Crystal record: Zr2CO (P63/mmc)

This crystal was built from Zr2CS (P63/mmc) by replacing S by O.

VASP relaxed the cell in r2SCAN, with PBE PAW potentials (C, O, Zr_sv), a 520 eV cutoff, Gaussian smearing of 0.1 eV. A copy was also relaxed with PBEsol (VASP) and the machine-learned potential SevenNet-0.

Computing times, on virtual CPUs of a shared Intel Xeon server
Method | k-points | One run
r2SCAN (VASP) | 12×12×3 | 2.5 min on 1 CPU
PBEsol (VASP) | 12×12×3 | 92 s on 1 CPU
TPSS (VASP) | 12×12×3 | 3.8 min on 1 CPU
SevenNet-0 | n/a | under 1 s on 1 CPU
One run is the wall time to compute the 8-atom cell from scratch, at fixed geometry with those k-points, plus any analysis of its bands, orbitals and charges, which differs between methods.

The formation energy's elemental references include diamond-cubic C. The density of states is a broadened average over interpolated bands, and can be 20% or more from the value at the Fermi level itself.

Property | Method and value
Formation energy (eV/atom) | r2SCAN gives −1.975, PBEsol gives −1.865, SevenNet-0 gives −1.708
Volume per atom (Å³) | r2SCAN gives 12.83, PBEsol gives 12.55, SevenNet-0 gives 12.82
Bulk modulus (GPa) | SevenNet-0 gives 195
Density of states at E_F (states/eV per atom) | r2SCAN gives 0.25, PBEsol gives 0.25

It has no band gap in r2SCAN, and the states at the Fermi level are mainly Zr d.

At 0 K, SevenNet-0 finds no imaginary vibration in a supercell of 32 atoms.

The crystal is hexagonal, P63/mmc (No. 194), with a = 3.249 Å, c = 11.228 Å. Its sites are C 2a (0, 0, 0); O 2d (2/3, 1/3, 1/4); Zr 4f (1/3, 2/3, 0.1120).